Relaxed structures: CrNiSe2

A uniaxial stress strained CrNiSe2 along [1-100]. Positive strain is tensile. The atoms and the rest of the lattice relaxed, so that the only stress is the imposed one.

CrNiSe2 (P-3m1), -0.8% uniaxial strain along [1-100], spin-polarized, relaxed in PBEsol:
{"group": "C2/m", "cell": {"a": 6.175, "b": 3.602, "c": 5.564, "beta": 90.14}, "sites": [["Cr", "2a", 0, 0, 0], ["Ni", "2c", 0, 0, 0.5], ["Se", "4i", 0.1661, 0.5, 0.2567]]}

CrNiSe2 (P-3m1), +0.8% uniaxial strain along [1-100], spin-polarized, relaxed in PBEsol:
{"group": "C2/m", "cell": {"a": 6.274, "b": 3.586, "c": 5.53, "beta": 90.16}, "sites": [["Cr", "2a", 0, 0, 0], ["Ni", "2c", 0, 0, 0.5], ["Se", "4i", 0.1672, 0.5, 0.7435]]}

CrNiSe2 (P-3m1), +1.6% uniaxial strain along [1-100], spin-polarized, relaxed in PBEsol:
{"group": "C2/m", "cell": {"a": 6.324, "b": 3.578, "c": 5.514, "beta": 90.34}, "sites": [["Cr", "2a", 0, 0, 0], ["Ni", "2c", 0, 0, 0.5], ["Se", "4i", 0.1676, 0.5, 0.7435]]}

CrNiSe2 (P-3m1), +1.6% uniaxial strain along [1-100], other dimensions held, spin-polarized, relaxed in PBEsol:
{"group": "C2/m", "cell": {"a": 6.324, "b": 3.594, "c": 5.547, "beta": 90.0}, "sites": [["Cr", "2a", 0, 0, 0], ["Ni", "2c", 0, 0, 0.5], ["Se", "4i", 0.1676, 0.5, 0.2565]]}
